Relaxed structures: Ge7S2Se2Te3

One point defect at a time was put into Ge7S2Se2Te3: Ge-on-Te antisite (site 2 of 3); Ge interstitial; Cu interstitial. The perfect cell has 56 atoms. Its lattice was held, and the atoms relaxed.

Ge7S2Se2Te3 (Cm), relaxed in PBEsol (our DFT code):
{"group": "Cm", "cell": {"a": 7.137, "b": 3.995, "c": 22.787, "beta": 97.13}, "sites": [["Ge", "2a", 0.0627, 0.5, 0.7086], ["Ge", "2a", 0.1408, 0, 0.4265], ["Ge", "2a", 0.2069, 0.5, 0.1433], ["Ge", "2a", 0.2863, 0, 0.8658], ["Ge", "2a", 0.3579, 0.5, 0.583], ["Ge", "2a", 0.4148, 0, 0.2697], ["Ge", "2a", 0.497, 0.5, 0.0042], ["S", "2a", 0.1079, 0, 0.2032], ["S", "2a", 0.2546, 0, 0.6417], ["Se", "2a", 0.1783, 0.5, 0.9313], ["Se", "2a", 0.3916, 0, 0.0703], ["Te", "2a", 0.0275, 0.5, 0.5018], ["Te", "2a", 0.3077, 0.5, 0.3455], ["Te", "2a", 0.4552, 0.5, 0.7841]]}

Ge7S2Se2Te3 (Cm), relaxed in LDA (CP2K):
{"group": "Cm", "cell": {"a": 7.137, "b": 3.97, "c": 22.615, "beta": 97.38}, "sites": [["Ge", "2a", 0.061, 0.5, 0.7088], ["Ge", "2a", 0.139, 0, 0.4264], ["Ge", "2a", 0.2051, 0.5, 0.143], ["Ge", "2a", 0.2847, 0, 0.8663], ["Ge", "2a", 0.3564, 0.5, 0.5832], ["Ge", "2a", 0.4127, 0, 0.2692], ["Ge", "2a", 0.495, 0.5, 0.0044], ["S", "2a", 0.1098, 0, 0.2028], ["S", "2a", 0.2571, 0, 0.6419], ["Se", "2a", 0.18, 0.5, 0.9316], ["Se", "2a", 0.3933, 0, 0.0703], ["Te", "2a", 0.0291, 0.5, 0.5018], ["Te", "2a", 0.3089, 0.5, 0.345], ["Te", "2a", 0.4568, 0.5, 0.7842]]}

A neutral Ge-on-Te antisite (site 2 of 3) in Ge7S2Se2Te3 (Cm), 56-atom cell, relaxed in PBEsol (our DFT code):
56
Lattice="0 -7.9906 0 -7.1364 3.9953 -0.092 -4.0172 0 -22.664" pbc="T T T"
Ge -4.041 -3.995 -22.565
Ge -7.58 -1.994 -22.614
Ge -4.043 0 -22.594
Ge -7.58 1.994 -22.614
Se -4.996 -5.979 -21.07
Se -8.522 -3.995 -21.121
Se -4.996 -2.012 -21.07
Se -8.558 0 -21.122
Ge -10.106 -1.97 -19.466
Ge -10.106 1.97 -19.466
Ge -6.536 -3.995 -19.428
Ge -6.555 0 -19.425
S -7.462 -1.968 -18.079
S -7.462 1.968 -18.079
S -3.827 -3.995 -18.037
S -3.889 0 -18.034
Ge -9.064 -3.995 -16.617
Ge -5.498 -6.046 -16.483
Ge -5.498 -1.944 -16.483
Ge -8.979 0 -16.549
Te -2.914 -6.001 -14.803
Te -6.507 -3.995 -14.844
Te -2.914 -1.99 -14.803
Te -6.496 0 -14.781
Ge -4.363 -3.995 -13.049
Ge -8.047 -2.158 -12.905
Ge -4.281 0 -12.863
Ge -8.047 2.158 -12.905
Ge -9.092 -3.995 -11.4
Te -8.962 0 -11.371
Te -5.423 -5.976 -11.321
Te -5.423 -2.014 -11.321
Ge -7.109 -3.995 -9.711
Ge -3.195 -6.16 -9.638
Ge -3.195 -1.831 -9.638
Ge -6.846 0 -9.545
S -4.264 -3.995 -8.158
S -7.778 -2.051 -8.225
S -4.174 0 -8.17
S -7.778 2.051 -8.225
Ge -5.728 -2.071 -6.763
Ge -5.728 2.071 -6.763
Ge -2.314 -3.995 -6.743
Ge -2.176 0 -6.635
Te -6.746 -3.995 -4.989
Te -6.745 0 -5.028
Te -3.193 -5.984 -4.945
Te -3.193 -2.007 -4.945
Ge -4.671 0 -3.186
Ge -1.051 -5.963 -3.102
Ge -4.641 -3.995 -3.093
Ge -1.051 -2.028 -3.102
Se -2.059 -3.995 -1.592
Se -5.621 -1.999 -1.623
Se -2.034 0 -1.601
Se -5.621 1.999 -1.623

A neutral Ge-on-Te antisite (site 2 of 3) in Ge7S2Se2Te3 (Cm), 56-atom cell, relaxed in LDA (CP2K):
56
Lattice="0 -7.9399 0 -7.1363 3.97 -0.0799 -3.9811 0 -22.4732" pbc="T T T"
Ge -4.014 -3.97 -22.373
Ge -7.564 -1.984 -22.412
Ge -4.013 0 -22.386
Ge -7.564 1.984 -22.412
Se -4.947 -5.942 -20.893
Se -8.482 -3.97 -20.931
Se -4.947 -1.998 -20.893
Se -8.512 0 -20.936
Ge -6.514 -3.97 -19.254
Ge -10.089 -1.958 -19.295
Ge -6.53 0 -19.265
Ge -10.089 1.958 -19.295
S -3.795 -3.97 -17.887
S -7.412 -1.956 -17.931
S -3.85 0 -17.891
S -7.412 1.956 -17.931
Ge -9.048 -3.97 -16.479
Ge -5.477 -6.008 -16.35
Ge -5.477 -1.932 -16.35
Ge -8.969 0 -16.405
Te -2.879 -5.965 -14.692
Te -6.47 -3.97 -14.729
Te -2.879 -1.975 -14.692
Te -6.466 0 -14.663
Ge -4.356 -3.97 -12.938
Ge -8.039 -2.157 -12.787
Ge -8.039 2.157 -12.787
Ge -4.275 0 -12.749
Ge -9.062 -3.97 -11.293
Te -8.932 0 -11.275
Te -5.393 -5.937 -11.219
Te -5.393 -2.003 -11.219
Ge -7.112 -3.97 -9.624
Ge -3.201 -6.095 -9.536
Ge -3.201 -1.845 -9.536
Ge -6.847 0 -9.456
S -4.191 -3.97 -8.106
S -7.759 -2.028 -8.144
S -4.149 0 -8.095
S -7.759 2.028 -8.144
Ge -2.286 -3.97 -6.682
Ge -5.745 -2.042 -6.692
Ge -5.745 2.042 -6.692
Ge -2.19 0 -6.574
Te -6.719 0 -4.975
Te -3.174 -5.945 -4.899
Te -6.728 -3.97 -4.941
Te -3.174 -1.995 -4.899
Ge -1.068 -5.934 -3.059
Ge -4.65 -3.97 -3.055
Ge -1.068 -2.006 -3.059
Ge -4.663 0 -3.133
Se -2.042 -3.97 -1.572
Se -5.604 -1.986 -1.598
Se -2.021 0 -1.576
Se -5.604 1.986 -1.598

A neutral Ge interstitial in Ge7S2Se2Te3 (Cm), 56-atom cell, relaxed in PBEsol (our DFT code):
57
Lattice="0 -7.9906 0 -7.1364 3.9953 -0.092 -4.0172 0 -22.664" pbc="T T T"
Ge -7.614 -1.99 -22.592
Ge -7.614 1.99 -22.592
Ge -4.083 -3.995 -22.526
Ge -4.103 0 -22.516
Se -8.62 -3.995 -21.112
Se -8.6 0 -21.113
Se -5.046 -5.993 -21.041
Se -5.046 -1.998 -21.041
Ge -6.616 -3.995 -19.46
Ge -10.102 -2.002 -19.517
Ge -6.592 0 -19.461
Ge -10.102 2.002 -19.517
S -3.851 -3.995 -18.094
S -7.507 -1.986 -18.119
S -3.869 0 -18.073
S -7.507 1.986 -18.119
Ge -5.446 -6.004 -16.666
Ge -9.028 -3.995 -16.664
Ge -5.446 -1.987 -16.666
Ge -9.027 0 -16.681
Te -6.436 -3.995 -14.976
Te -6.435 0 -14.963
Te -2.919 -5.994 -14.877
Te -2.919 -1.997 -14.877
Ge -7.845 -2.041 -13.241
Ge -7.845 2.041 -13.241
Ge -4.328 -3.995 -13.059
Ge -4.322 0 -13.077
Te -8.934 0 -11.649
Te -8.881 -3.995 -11.529
Te -5.396 -6.01 -11.344
Te -5.396 -1.981 -11.344
Ge -3.178 -5.723 -9.698
Ge -3.178 -2.267 -9.698
Ge -6.856 -3.995 -9.537
Ge -6.892 0 -9.523
Ge -3.096 0 -8.563
S -4.149 -3.995 -8.213
S -7.793 -2.014 -8.181
S -7.793 2.014 -8.181
S -5.185 0 -7.786
Ge -2.173 -3.995 -6.574
Ge -5.858 -2.038 -6.56
Ge -5.858 2.038 -6.56
Ge -1.95 0 -6.335
Te -3.254 -5.991 -4.901
Te -3.254 -2 -4.901
Te -6.859 0 -4.832
Te -6.828 -3.995 -4.655
Ge -1.143 -5.991 -2.993
Ge -4.635 -3.995 -2.965
Ge -1.143 -1.999 -2.993
Ge -4.687 0 -3.002
Se -5.676 -1.988 -1.555
Se -5.676 1.988 -1.555
Se -2.132 -3.995 -1.487
Se -2.164 0 -1.487

A neutral Ge interstitial in Ge7S2Se2Te3 (Cm), 56-atom cell, relaxed in LDA (CP2K):
57
Lattice="0 -7.9399 0 -7.1363 3.97 -0.0799 -3.9811 0 -22.4732" pbc="T T T"
Ge -7.594 -1.978 -22.391
Ge -7.594 1.978 -22.391
Ge -4.06 -3.97 -22.339
Ge -4.077 0 -22.329
Se -4.995 -5.955 -20.867
Se -8.571 -3.97 -20.929
Se -4.995 -1.984 -20.867
Se -8.55 0 -20.928
Ge -6.589 -3.97 -19.296
Ge -10.087 -1.991 -19.347
Ge -6.567 0 -19.297
Ge -10.087 1.991 -19.347
S -7.456 -1.977 -17.969
S -7.456 1.977 -17.969
S -3.814 -3.97 -17.948
S -3.825 0 -17.928
Ge -5.439 -5.96 -16.523
Ge -9.016 -3.97 -16.523
Ge -5.439 -1.98 -16.523
Ge -9.016 0 -16.536
Te -2.882 -5.956 -14.761
Te -6.408 -3.97 -14.845
Te -2.882 -1.984 -14.761
Te -6.401 0 -14.835
Ge -7.84 -2.014 -13.109
Ge -7.84 2.014 -13.109
Ge -4.307 0 -12.955
Ge -4.32 -3.97 -12.946
Te -8.923 0 -11.527
Te -8.851 -3.97 -11.415
Te -5.361 -5.976 -11.236
Te -5.361 -1.964 -11.236
Ge -3.166 -5.706 -9.588
Ge -3.166 -2.234 -9.588
Ge -6.846 -3.97 -9.435
Ge -6.888 0 -9.442
Ge -3.14 0 -8.468
S -4.118 -3.97 -8.129
S -7.767 -2.025 -8.098
S -7.767 2.025 -8.098
S -5.197 0 -7.717
Ge -2.174 -3.97 -6.512
Ge -5.846 -2.029 -6.493
Ge -5.846 2.029 -6.493
Ge -1.937 0 -6.324
Te -3.228 -5.959 -4.871
Te -3.228 -1.981 -4.871
Te -6.838 0 -4.776
Te -6.815 -3.97 -4.617
Ge -1.15 -5.953 -2.96
Ge -1.15 -1.987 -2.96
Ge -4.694 0 -2.962
Ge -4.646 -3.97 -2.943
Se -2.114 -3.97 -1.473
Se -5.656 -1.978 -1.533
Se -2.143 0 -1.472
Se -5.656 1.978 -1.533

A neutral Cu interstitial in Ge7S2Se2Te3 (Cm), 56-atom cell, relaxed in PBEsol (our DFT code):
57
Lattice="0 -7.9906 0 -7.1364 3.9953 -0.092 -4.0172 0 -22.664" pbc="T T T"
Ge -7.667 -1.981 -22.566
Ge -7.648 2.014 -22.551
Ge -4.078 -3.983 -22.521
Ge -4.078 0.021 -22.521
Se -8.615 -3.982 -21.073
Se -8.615 0.02 -21.073
Se -5.049 -5.976 -21.029
Se -5.05 -1.981 -21.04
Ge -10.152 -1.981 -19.484
Ge -10.158 2.014 -19.493
Ge -6.578 -3.981 -19.437
Ge -6.578 0.019 -19.437
S -7.48 -1.981 -18.088
S -7.468 2.014 -18.09
S -3.911 -3.982 -18.042
S -3.911 0.02 -18.042
Ge -9.053 -3.972 -16.654
Ge -9.053 0.01 -16.654
Ge -5.484 -5.976 -16.604
Ge -5.49 -1.981 -16.605
Te -6.482 -3.979 -14.888
Te -2.914 -1.981 -14.852
Te -6.482 0.017 -14.888
Te -2.913 -5.976 -14.846
Ge -4.346 -3.962 -13.079
Ge -7.917 -1.981 -13.125
Ge -4.346 0 -13.079
Ge -7.929 2.014 -13.122
Te -5.359 -5.976 -11.385
Te -8.96 -3.977 -11.401
Te -5.418 -1.981 -11.36
Te -8.96 0.015 -11.401
Ge -6.82 -4.033 -9.599
Ge -3.285 -1.981 -9.552
Ge -6.82 0.071 -9.599
Ge -3.267 -5.976 -9.535
S -7.624 -1.981 -8.363
S -4.23 -3.95 -8.175
S -4.23 -0.012 -8.175
S -7.875 2.014 -8.174
Ge -2.303 -3.795 -6.655
Ge -5.617 -1.981 -6.715
Ge -2.303 -0.167 -6.655
Ge -5.818 2.014 -6.704
Cu -1.139 -5.976 -6.11
Te -6.775 -3.981 -4.943
Te -6.775 0.019 -4.943
Te -3.369 -5.976 -4.795
Te -3.259 -1.981 -4.767
Ge -1.169 -5.976 -2.965
Ge -4.696 -3.974 -2.997
Ge -1.076 -1.981 -2.974
Ge -4.696 0.012 -2.997
Se -2.122 -3.966 -1.509
Se -5.72 -1.981 -1.537
Se -2.122 0.004 -1.509
Se -5.691 2.014 -1.512

A neutral Cu interstitial in Ge7S2Se2Te3 (Cm), 56-atom cell, relaxed in LDA (CP2K):
57
Lattice="0 -7.9399 0 -7.1363 3.97 -0.0799 -3.9811 0 -22.4732" pbc="T T T"
Ge -7.647 -1.968 -22.363
Ge -4.052 -3.959 -22.326
Ge -4.052 0.022 -22.326
Ge -7.636 2.002 -22.346
Se -8.569 -3.955 -20.886
Se -5 -1.968 -20.862
Se -8.569 0.018 -20.886
Se -5.001 -5.938 -20.847
Ge -6.553 -3.955 -19.274
Ge -10.136 -1.968 -19.31
Ge -6.553 0.018 -19.274
Ge -10.138 2.002 -19.32
S -3.868 -3.954 -17.896
S -7.427 -1.968 -17.937
S -3.868 0.017 -17.896
S -7.418 2.002 -17.941
Ge -5.467 -5.938 -16.468
Ge -9.039 -3.949 -16.512
Ge -5.474 -1.968 -16.467
Ge -9.039 0.012 -16.512
Te -6.446 -3.955 -14.767
Te -6.446 0.018 -14.767
Te -2.874 -5.938 -14.734
Te -2.877 -1.968 -14.735
Ge -4.336 -3.938 -12.968
Ge -7.903 -1.968 -13.007
Ge -4.336 0.001 -12.968
Ge -7.916 2.002 -13
Te -5.327 -5.938 -11.278
Te -8.928 -3.952 -11.294
Te -5.383 -1.968 -11.265
Te -8.928 0.015 -11.294
Ge -6.813 -4.017 -9.506
Ge -3.28 -1.968 -9.47
Ge -6.813 0.08 -9.506
Ge -3.26 -5.938 -9.435
S -7.586 -1.968 -8.293
S -4.199 -3.923 -8.101
S -4.199 -0.014 -8.101
S -7.835 2.002 -8.097
Ge -2.306 -3.776 -6.593
Ge -5.632 -1.968 -6.641
Ge -2.306 -0.161 -6.593
Ge -5.818 2.002 -6.632
Cu -1.171 -5.938 -6.11
Te -6.764 -3.952 -4.893
Te -6.764 0.015 -4.893
Te -3.35 -5.938 -4.731
Te -3.249 -1.968 -4.718
Ge -4.708 -3.949 -2.961
Ge -4.708 0.012 -2.961
Ge -1.177 -5.938 -2.916
Ge -1.093 -1.968 -2.932
Se -2.105 -3.94 -1.483
Se -5.707 -1.968 -1.512
Se -2.105 0.003 -1.483
Se -5.683 2.002 -1.483
